Relaxed structures: TaGe

In TaGe, one Ge atom in 16 was replaced by Si, As or Sn. All runs used one cell of 32 atoms, in which the atoms and the lattice relaxed.

TaGe (P213), relaxed in HSE06:
{"group": "P2_13", "cell": {"a": 5.103}, "sites": [["Ge", "4a", 0.153, 0.653, 0.847], ["Ta", "4a", 0.1392, 0.8608, 0.3608]]}

TaGe (P213), relaxed in HSE12s:
{"group": "P2_13", "cell": {"a": 5.099}, "sites": [["Ge", "4a", 0.153, 0.653, 0.847], ["Ta", "4a", 0.1392, 0.8608, 0.3608]]}

Si substituting for Ge in TaGe (P213), 1 in 16, relaxed in r2SCAN:
{"group": "R3", "cell": {"a": 14.445, "c": 8.825}, "sites": [["Ge", "9b", 0.0187, 0.3843, 0.1346], ["Ge", "9b", 0.0188, 0.8848, 0.1343], ["Ge", "9b", 0.0319, 0.8145, 0.4683], ["Ge", "9b", 0.1666, 0.3335, 0.9297], ["Ge", "9b", 0.1854, 0.7175, 0.467], ["Si", "3a", 0, 0, 0.5964], ["Ta", "3a", 0, 0, 0.8866], ["Ta", "9b", 0.0004, 0.5002, 0.8893], ["Ta", "9b", 0.0457, 0.2022, 0.7029], ["Ta", "9b", 0.0464, 0.7033, 0.7036], ["Ta", "9b", 0.1289, 0.0095, 0.3724], ["Ta", "9b", 0.1572, 0.4536, 0.7035]]}

Si substituting for Ge in TaGe (P213), 1 in 16, relaxed in PBEsol:
{"group": "R3", "cell": {"a": 14.372, "c": 8.787}, "sites": [["Ge", "9b", 0.0186, 0.3841, 0.1344], ["Ge", "9b", 0.0187, 0.885, 0.1343], ["Ge", "9b", 0.0318, 0.8145, 0.4682], ["Ge", "9b", 0.1666, 0.3335, 0.9301], ["Ge", "9b", 0.1852, 0.7174, 0.4668], ["Si", "3a", 0, 0, 0.5968], ["Ta", "3a", 0, 0, 0.8872], ["Ta", "9b", 0.0005, 0.5002, 0.8899], ["Ta", "9b", 0.046, 0.2021, 0.7027], ["Ta", "9b", 0.0468, 0.7032, 0.7034], ["Ta", "9b", 0.129, 0.0097, 0.3723], ["Ta", "9b", 0.1569, 0.4533, 0.7032]]}

Si substituting for Ge in TaGe (P213), 1 in 16, relaxed in HSE06:
{"group": "R3", "cell": {"a": 14.427, "c": 8.816}, "sites": [["Ge", "9b", 0.0185, 0.3842, 0.1345], ["Ge", "9b", 0.0186, 0.8848, 0.1342], ["Ge", "9b", 0.0319, 0.8146, 0.4682], ["Ge", "9b", 0.1666, 0.3335, 0.93], ["Ge", "9b", 0.1852, 0.7174, 0.467], ["Si", "3a", 0, 0, 0.5967], ["Ta", "3a", 0, 0, 0.8865], ["Ta", "9b", 0.0005, 0.5002, 0.8893], ["Ta", "9b", 0.0457, 0.2022, 0.7029], ["Ta", "9b", 0.0465, 0.7033, 0.7036], ["Ta", "9b", 0.1289, 0.0095, 0.3724], ["Ta", "9b", 0.1572, 0.4536, 0.7035]]}

Si substituting for Ge in TaGe (P213), 1 in 16, relaxed in HSE12s:
{"group": "R3", "cell": {"a": 14.418, "c": 8.809}, "sites": [["Ge", "9b", 0.0186, 0.3842, 0.1345], ["Ge", "9b", 0.0187, 0.8848, 0.1342], ["Ge", "9b", 0.0319, 0.8146, 0.4683], ["Ge", "9b", 0.1666, 0.3335, 0.9299], ["Ge", "9b", 0.1852, 0.7174, 0.467], ["Si", "3a", 0, 0, 0.5967], ["Ta", "3a", 0, 0, 0.8865], ["Ta", "9b", 0.0004, 0.5002, 0.8892], ["Ta", "9b", 0.0457, 0.2022, 0.703], ["Ta", "9b", 0.0464, 0.7033, 0.7036], ["Ta", "9b", 0.1289, 0.0094, 0.3724], ["Ta", "9b", 0.1572, 0.4536, 0.7035]]}

As substituting for Ge in TaGe (P213), 1 in 16, relaxed in r2SCAN:
{"group": "R3", "cell": {"a": 14.454, "c": 8.836}, "sites": [["As", "3a", 0, 0, 0.5956], ["Ge", "9b", 0, 0.4995, 0.5961], ["Ge", "9b", 0.0183, 0.384, 0.134], ["Ge", "9b", 0.0187, 0.8849, 0.1352], ["Ge", "9b", 0.0321, 0.8131, 0.4661], ["Ge", "9b", 0.1842, 0.718, 0.4695], ["Ta", "3a", 0, 0, 0.8878], ["Ta", "9b", 0.0003, 0.5001, 0.8888], ["Ta", "9b", 0.0456, 0.2017, 0.7026], ["Ta", "9b", 0.0469, 0.7033, 0.7038], ["Ta", "9b", 0.1299, 0.009, 0.3724], ["Ta", "9b", 0.1574, 0.4538, 0.7036]]}

As substituting for Ge in TaGe (P213), 1 in 16, relaxed in PBEsol:
{"group": "R3", "cell": {"a": 14.379, "c": 8.793}, "sites": [["As", "3a", 0, 0, 0.5958], ["Ge", "9b", 0.0002, 0.4997, 0.5964], ["Ge", "9b", 0.0181, 0.3839, 0.1341], ["Ge", "9b", 0.0186, 0.8849, 0.1351], ["Ge", "9b", 0.0321, 0.8132, 0.4659], ["Ge", "9b", 0.1842, 0.718, 0.4693], ["Ta", "3a", 0, 0, 0.8882], ["Ta", "9b", 0.0003, 0.5001, 0.8895], ["Ta", "9b", 0.0459, 0.2016, 0.7023], ["Ta", "9b", 0.0472, 0.7033, 0.7036], ["Ta", "9b", 0.13, 0.0094, 0.3722], ["Ta", "9b", 0.157, 0.4536, 0.7035]]}

As substituting for Ge in TaGe (P213), 1 in 16, relaxed in HSE06:
{"group": "R3", "cell": {"a": 14.434, "c": 8.822}, "sites": [["As", "3a", 0, 0, 0.5958], ["Ge", "9b", 0.0001, 0.4996, 0.5965], ["Ge", "9b", 0.0181, 0.3839, 0.134], ["Ge", "9b", 0.0185, 0.8848, 0.135], ["Ge", "9b", 0.0321, 0.8133, 0.4659], ["Ge", "9b", 0.1841, 0.7179, 0.4693], ["Ta", "3a", 0, 0, 0.8876], ["Ta", "9b", 0.0004, 0.5002, 0.889], ["Ta", "9b", 0.0456, 0.2016, 0.7025], ["Ta", "9b", 0.0469, 0.7034, 0.7038], ["Ta", "9b", 0.1298, 0.0091, 0.3726], ["Ta", "9b", 0.1574, 0.4538, 0.7037]]}

As substituting for Ge in TaGe (P213), 1 in 16, relaxed in HSE12s:
{"group": "R3", "cell": {"a": 14.425, "c": 8.814}, "sites": [["As", "3a", 0, 0, 0.5958], ["Ge", "9b", 0.0182, 0.3839, 0.1339], ["Ge", "9b", 0.0185, 0.8848, 0.1351], ["Ge", "9b", 0.0322, 0.8133, 0.466], ["Ge", "9b", 0.1662, 0.3333, 0.9296], ["Ge", "9b", 0.1841, 0.7179, 0.4694], ["Ta", "3a", 0, 0, 0.8875], ["Ta", "9b", 0.0004, 0.5002, 0.8888], ["Ta", "9b", 0.0455, 0.2015, 0.7025], ["Ta", "9b", 0.0468, 0.7033, 0.7038], ["Ta", "9b", 0.1298, 0.009, 0.3727], ["Ta", "9b", 0.1575, 0.4539, 0.7036]]}

Sn substituting for Ge in TaGe (P213), 1 in 16, relaxed in r2SCAN:
{"group": "R3", "cell": {"a": 14.465, "c": 8.934}, "sites": [["Ge", "9b", 0.0002, 0.501, 0.5983], ["Ge", "9b", 0.0188, 0.8817, 0.1339], ["Ge", "9b", 0.0198, 0.3851, 0.1349], ["Ge", "9b", 0.0339, 0.8156, 0.4673], ["Ge", "9b", 0.1871, 0.7184, 0.4683], ["Sn", "3a", 0, 0, 0.5976], ["Ta", "3a", 0, 0, 0.9003], ["Ta", "9b", 0.0458, 0.7047, 0.7033], ["Ta", "9b", 0.0488, 0.2089, 0.7063], ["Ta", "9b", 0.1315, 0.0092, 0.3617], ["Ta", "9b", 0.1568, 0.4534, 0.7037], ["Ta", "9b", 0.1674, 0.3348, 0.2229]]}

Sn substituting for Ge in TaGe (P213), 1 in 16, relaxed in PBEsol:
{"group": "R3", "cell": {"a": 14.399, "c": 8.888}, "sites": [["Ge", "9b", 0.0002, 0.501, 0.5983], ["Ge", "9b", 0.0187, 0.8816, 0.134], ["Ge", "9b", 0.0197, 0.385, 0.1348], ["Ge", "9b", 0.0341, 0.8157, 0.4672], ["Ge", "9b", 0.1868, 0.7183, 0.4686], ["Sn", "3a", 0, 0, 0.5977], ["Ta", "3a", 0, 0, 0.9007], ["Ta", "9b", 0.0459, 0.7044, 0.7031], ["Ta", "9b", 0.0489, 0.2085, 0.7061], ["Ta", "9b", 0.1318, 0.0097, 0.3617], ["Ta", "9b", 0.1565, 0.4533, 0.7035], ["Ta", "9b", 0.1674, 0.8325, 0.2232]]}

Sn substituting for Ge in TaGe (P213), 1 in 16, relaxed in HSE06:
{"group": "R3", "cell": {"a": 14.452, "c": 8.921}, "sites": [["Ge", "9b", 0.0003, 0.501, 0.5984], ["Ge", "9b", 0.0187, 0.8818, 0.134], ["Ge", "9b", 0.0194, 0.3848, 0.1348], ["Ge", "9b", 0.0339, 0.8156, 0.467], ["Ge", "9b", 0.1868, 0.7183, 0.4684], ["Sn", "3a", 0, 0, 0.5976], ["Ta", "3a", 0, 0, 0.8998], ["Ta", "9b", 0.0458, 0.7047, 0.7033], ["Ta", "9b", 0.0487, 0.2087, 0.7061], ["Ta", "9b", 0.1315, 0.0092, 0.3622], ["Ta", "9b", 0.1568, 0.4535, 0.7038], ["Ta", "9b", 0.1673, 0.3348, 0.2228]]}

Sn substituting for Ge in TaGe (P213), 1 in 16, relaxed in HSE12s:
{"group": "R3", "cell": {"a": 14.444, "c": 8.914}, "sites": [["Ge", "9b", 0.0003, 0.501, 0.5983], ["Ge", "9b", 0.0187, 0.8818, 0.1341], ["Ge", "9b", 0.0194, 0.3848, 0.1348], ["Ge", "9b", 0.034, 0.8156, 0.467], ["Ge", "9b", 0.1868, 0.7182, 0.4685], ["Sn", "3a", 0, 0, 0.5976], ["Ta", "3a", 0, 0, 0.8998], ["Ta", "9b", 0.0458, 0.7047, 0.7033], ["Ta", "9b", 0.0487, 0.2086, 0.7061], ["Ta", "9b", 0.1316, 0.0092, 0.3623], ["Ta", "9b", 0.1569, 0.4536, 0.7038], ["Ta", "9b", 0.1674, 0.3349, 0.2227]]}
